Relaxed structures: ZrTiN2

The amount of V in ZrTiN2 was varied, by putting it in place of one Ti atom in cells of 28 and 16 atoms. In each cell the atoms and the lattice relaxed.

V substituting for Ti in ZrTiN2 (R-3m), 14.3% V, relaxed in PBEsol (Quantum ESPRESSO):
{"group": "R-3", "cell": {"a": 8.207, "c": 15.11}, "sites": [["N", "6c", 0, 0, 0.2559], ["N", "18f", 0.0478, 0.809, 0.9225], ["N", "18f", 0.0484, 0.8098, 0.4108], ["Ti", "18f", 0.0494, 0.8094, 0.6671], ["V", "3a", 0, 0, 0], ["Zr", "3b", 0, 0, 0.5], ["Zr", "18f", 0.0485, 0.8114, 0.1656]]}

V substituting for Ti in ZrTiN2 (R-3m), 25% V, spin-polarized, relaxed in PBEsol (Quantum ESPRESSO):
{"group": "R-3m", "cell": {"a": 6.202, "c": 15.068}, "sites": [["N", "6c", 0, 0, 0.2557], ["N", "18h", 0.0004, 0.5002, 0.2559], ["Ti", "9e", 0, 0.5, 0], ["V", "3a", 0, 0, 0], ["Zr", "3b", 0, 0, 0.5], ["Zr", "9d", 0, 0.5, 0.5]]}
